Rb2Na2ThO4 (C2/m)

The starting structure is a calculated one from the Alexandria database (agm004557608).

How was it computed?
Our DFT code relaxed the cell in r2SCAN, with our DFT code's soft PAW datasets, plane waves to 500 eV, Gaussian smearing of 0.02 eV. That geometry also served for the hybrid HSE06 (VASP). A copy was also relaxed with PBEsol (our DFT code).

Computing times, on virtual CPUs of a shared AMD EPYC server
Method | k-points | One run
r2SCAN (our DFT code) | 6×6×6 | 80 s on 1 CPU
PBEsol (our DFT code) | 6×6×6 | 50 s on 1 CPU
mBEEF (VASP) | 6×6×6 | not given
r2SCAN+D4 (our DFT code) | 6×6×6 | 45 s on 1 CPU
DD-r2SCANH (VASP) | 4×4×4 | not given
HSE06 (VASP) | 4×4×4 | not given
One run is the wall time to compute the 9-atom cell from scratch, at fixed geometry with those k-points, plus any analysis of its bands, orbitals and charges, which differs between methods. One run of DD-r2SCANH (VASP) leaves out the run for its permittivity.

Spin-orbit coupling is left out of the properties listed below, though the crystal holds Th.

Where are the atoms?
The crystal is monoclinic (C2/m). Its primitive cell in fractional coordinates:
a, b, c = 3.766, 6.821, 7.411 Å; α, β, γ = 80.68°, 104.72°, 106.02°
O 0.7981 0.8888 0.7074
O 0.2019 0.1112 0.2926
O 0.5602 0.2141 0.9063
O 0.4398 0.7859 0.0937
Na 0.6522 0.9223 0.3821
Na 0.3478 0.0777 0.6179
Rb 0.8306 0.4348 0.2264
Rb 0.1694 0.5652 0.7736
Th 0 0 0

What does the calculation predict?
Band gap (eV): r2SCAN gives 2.42, HSE06 gives 3.34, PBEsol gives 1.98
Formation energy (eV/atom): r2SCAN gives −2.290, PBEsol gives −2.130
Volume per atom (Å³): r2SCAN gives 19.57, PBEsol gives 19.33
Mean static permittivity: r2SCAN gives 9.6, PBEsol gives 9.9
Bulk modulus (GPa): PBEsol gives 42
Harmonic-mean electron mass (m_e): r2SCAN gives 0.561, PBEsol gives 0.509

In r2SCAN the gap is nearly direct; the valence edge is mainly O p. The hybrid DD-r2SCANH in the program VASP disagrees on the band gap, giving 4.90 eV.

What is known of its stability?
At 0 K, r2SCAN finds no imaginary vibration at the zone centre.